Relaxed structures: In3As2Sb

Films of In3As2Sb were cut with (010) or (110) faces. Each has the bulk's composition, and bare surfaces. Indices refer to the conventional cell of the ordered crystal (Cmc21). On the hexagonal axes of the simpler crystal in which As and Sb aren't told apart, (010) is of the type {10-10} and (110) is of the type {21-30}. The in-plane lattice was held at the bulk's, and all atoms relaxed.

The (010) surface of In3As2Sb (Cmc21), 11.4 Å film, relaxed in r2SCAN:
12
Lattice="7.2626 0 0 0 4.4178 0 0 0 22.1082" pbc="T T F"
As 4.442 2.209 6.325
In 6.853 2.209 7.12
In 3.933 0 7.744
Sb 1.05 0 7.929
As 4.59 0 10.347
In 0 0 10.599
In 3.632 2.209 11.509
As 0.959 2.209 11.761
Sb 4.682 2.209 14.179
In 0.302 2.209 14.364
In 3.222 0 14.988
As 0.811 0 15.784

The (010) surface of In3As2Sb (Cmc21), 11.4 Å film, relaxed in PBEsol:
12
Lattice="7.2258 0 0 0 4.4004 0 0 0 22.1082" pbc="T T F"
As 4.412 2.2 6.326
In 6.809 2.2 7.165
In 3.928 0 7.755
Sb 1.055 0 7.959
As 4.563 0 10.344
In 7.222 0 10.608
In 3.609 2.2 11.501
As 0.95 2.2 11.764
Sb 4.668 2.2 14.149
In 0.315 2.2 14.353
In 3.197 0 14.943
As 0.799 0 15.783
